Relaxed structures: Co3Ge2

A uniaxial stress strained Co3Ge2 along [0001]. Positive strain is tensile. The atoms and the rest of the lattice relaxed, so that the only stress is the imposed one.

Co3Ge2 (P-6m2), -1.5% uniaxial strain along [0001], spin-polarized, relaxed in PBEsol (GPAW):
{"group": "P-6m2", "cell": {"a": 3.896, "c": 4.731}, "sites": [["Co", "1b", 0, 0, 0.5], ["Co", "2i", "2/3", "1/3", 0.2427], ["Ge", "1a", 0, 0, 0], ["Ge", "1d", "1/3", "2/3", 0.5]]}

Co3Ge2 (P-6m2), -0.75% uniaxial strain along [0001], spin-polarized, relaxed in PBEsol (GPAW):
{"group": "P-6m2", "cell": {"a": 3.889, "c": 4.767}, "sites": [["Co", "1b", 0, 0, 0.5], ["Co", "2i", "2/3", "1/3", 0.2425], ["Ge", "1a", 0, 0, 0], ["Ge", "1d", "1/3", "2/3", 0.5]]}

Co3Ge2 (P-6m2), +0.75% uniaxial strain along [0001], spin-polarized, relaxed in PBEsol (GPAW):
{"group": "P-6m2", "cell": {"a": 3.877, "c": 4.839}, "sites": [["Co", "1b", 0, 0, 0.5], ["Co", "2i", "2/3", "1/3", 0.2421], ["Ge", "1a", 0, 0, 0], ["Ge", "1d", "1/3", "2/3", 0.5]]}

Co3Ge2 (P-6m2), +1.5% uniaxial strain along [0001], spin-polarized, relaxed in PBEsol (GPAW):
{"group": "P-6m2", "cell": {"a": 3.87, "c": 4.875}, "sites": [["Co", "1b", 0, 0, 0.5], ["Co", "2i", "2/3", "1/3", 0.242], ["Ge", "1a", 0, 0, 0], ["Ge", "1d", "1/3", "2/3", 0.5]]}

Co3Ge2 (P-6m2), +1.5% uniaxial strain along [0001], other dimensions held, spin-polarized, relaxed in PBEsol (GPAW):
{"group": "P-6m2", "cell": {"a": 3.883, "c": 4.875}, "sites": [["Co", "1b", 0, 0, 0.5], ["Co", "2i", "2/3", "1/3", 0.242], ["Ge", "1a", 0, 0, 0], ["Ge", "1d", "1/3", "2/3", 0.5]]}
